Crystal record: CdZn4O5 (I4/mmm)

CdZn4O5 was derived from MgZn4O5 (I4/mmm; itself made from ZnO by substitution) by replacing Mg by Cd.

The geometry is from HSE06 (our DFT code, 420 eV cutoff) under symmetry constraints. Single-point runs followed with AM05+U (VASP; U = 5 eV on Zn d). Values from r2SCAN (our DFT code) follow a separate relaxation.

Computing times, on virtual CPUs of a shared AMD EPYC server
Method | k-points | One run
HSE06 (our DFT code) | 10×10×10 | 51 s on 16 CPUs
r2SCAN (our DFT code) | 10×10×10 | 58 s on 1 CPU
AM05+U (VASP) | 10×10×10 | not given
OFR2 (VASP) | 10×10×10 | not given
r2SCAN+D3(BJ) (our DFT code) | 10×10×10 | 40 s on 1 CPU
HSE06+BSE (VASP) | 8×8×8 | not given
One run is the wall time to compute the 10-atom cell from scratch, at fixed geometry with those k-points, plus any analysis of its bands, orbitals and charges, which differs between methods. The time of a method with +BSE in its name includes its semilocal bands and screening, but not the run whose gap it borrows.

A machine-learned potential finds that this structure, once disturbed, distorts and gains at least 12 meV per atom.

The crystal is tetragonal (I4/mmm). Its primitive cell in JSON:
{"lattice_angstrom": [[0.0, -3.1175, 0.0], [-3.1175, 0.0, 0.0], [1.5588, -1.5588, -10.8441]], "species": ["O", "O", "O", "O", "O", "Cd", "Zn", "Zn", "Zn", "Zn"], "fractional": [[0.7978, 0.2022, 0.4044], [0.2022, 0.7978, 0.5956], [0.6079, 0.3921, 0.7842], [0.0, 0.0, 0.0], [0.3921, 0.6079, 0.2158], [0.5, 0.5, 0.0], [0.8934, 0.1066, 0.2132], [0.2973, 0.7027, 0.4053], [0.7027, 0.2973, 0.5947], [0.1066, 0.8934, 0.7868]]}

Band gap (eV): HSE06 gives 1.45, r2SCAN gives 0.55, AM05+U gives 0.04
Formation energy (eV/atom): HSE06 gives −1.283, r2SCAN gives −1.419
Volume per atom (Å³): HSE06 gives 10.54, r2SCAN gives 10.50

Excitons were added by the Bethe-Salpeter equation (HSE06+BSE, in VASP), on r2SCAN bands moved rigidly to the gap of HSE06. The equation's k-mesh and limited bands can put its refractive index 5% off, or 10% near the absorption edge. HSE06's gap is often 1 to 3 eV too narrow in a wide-gap crystal, and about 1 eV in a thin film, which puts the excitons too low by as much, and an index up to 15% too high. In HSE06+BSE, the mean refractive index at 589 nm is 2.32.

At 0 K, PBEsol in our DFT code finds no imaginary vibration at the zone centre, though the machine-learned potential MACE-MPA-0 finds it unstable, with imaginary vibration in a supercell of 40 atoms (down to 160i cm⁻¹).